Relaxed structures: ScGeSbSe4

In ScGeSbSe4, every Se atom was replaced by S or Te. Each began in the structure of ScGeSbSe4, and the atoms and the lattice relaxed within its symmetry.

ScGeSbSe4 (R3m), relaxed in vdW-DF-C09 (SIESTA):
{"group": "R3m", "cell": {"a": 3.925, "c": 39.224}, "sites": [["Ge", "3a", 0, 0, 0.5689], ["Sb", "3a", 0, 0, 0.4275], ["Sc", "3a", 0, 0, 0.9987], ["Se", "3a", 0, 0, 0.1351], ["Se", "3a", 0, 0, 0.2962], ["Se", "3a", 0, 0, 0.7066], ["Se", "3a", 0, 0, 0.867]]}

ScGeSbS4 (R3m), relaxed in r2SCAN+rVV10 (VASP):
{"group": "R3m", "cell": {"a": 3.74, "c": 38.922}, "sites": [["Ge", "3a", 0, 0, 0.5664], ["S", "3a", 0, 0, 0.1303], ["S", "3a", 0, 0, 0.301], ["S", "3a", 0, 0, 0.7083], ["S", "3a", 0, 0, 0.8676], ["Sb", "3a", 0, 0, 0.426], ["Sc", "3a", 0, 0, 0.0004]]}

ScGeSbS4 (R3m), relaxed in vdW-DF-C09 (SIESTA):
{"group": "R3m", "cell": {"a": 3.754, "c": 37.302}, "sites": [["Ge", "3a", 0, 0, 0.4325], ["S", "3a", 0, 0, 0.134], ["S", "3a", 0, 0, 0.2933], ["S", "3a", 0, 0, 0.7029], ["S", "3a", 0, 0, 0.8644], ["Sb", "3a", 0, 0, 0.5716], ["Sc", "3a", 0, 0, 0.0012]]}

ScGeSbTe4 (R3m), relaxed in vdW-DF-C09 (SIESTA):
{"group": "R3m", "cell": {"a": 4.19, "c": 41.255}, "sites": [["Ge", "3a", 0, 0, 0.5706], ["Sb", "3a", 0, 0, 0.4277], ["Sc", "3a", 0, 0, 0.9982], ["Te", "3a", 0, 0, 0.1363], ["Te", "3a", 0, 0, 0.2926], ["Te", "3a", 0, 0, 0.7067], ["Te", "3a", 0, 0, 0.8678]]}

ScGeSbS4 (R3m), held on the lattice of ScGeSbSe4, relaxed in r2SCAN+rVV10 (VASP):
{"group": "R3m", "cell": {"a": 3.9, "c": 39.998}, "sites": [["Ge", "3a", 0, 0, 0.5664], ["S", "3a", 0, 0, 0.1248], ["S", "3a", 0, 0, 0.3055], ["S", "3a", 0, 0, 0.7082], ["S", "3a", 0, 0, 0.8702], ["Sb", "3a", 0, 0, 0.4233], ["Sc", "3a", 0, 0, 0.0015]]}

ScGeSbS4 (R3m), held on the lattice of ScGeSbSe4, relaxed in rev-vdW-DF2 (VASP):
{"group": "R3m", "cell": {"a": 3.915, "c": 39.331}, "sites": [["Ge", "3a", 0, 0, 0.4337], ["S", "3a", 0, 0, 0.1309], ["S", "3a", 0, 0, 0.2922], ["S", "3a", 0, 0, 0.6956], ["S", "3a", 0, 0, 0.873], ["Sb", "3a", 0, 0, 0.5756], ["Sc", "3a", 0, 0, 0.9989]]}

ScGeSbS4 (R3m), held on the lattice of ScGeSbSe4, relaxed in vdW-DF-C09 (SIESTA):
{"group": "R3m", "cell": {"a": 3.924, "c": 39.231}, "sites": [["Ge", "3a", 0, 0, 0.5671], ["S", "3a", 0, 0, 0.1277], ["S", "3a", 0, 0, 0.304], ["S", "3a", 0, 0, 0.7072], ["S", "3a", 0, 0, 0.869], ["Sb", "3a", 0, 0, 0.4242], ["Sc", "3a", 0, 0, 0.0008]]}
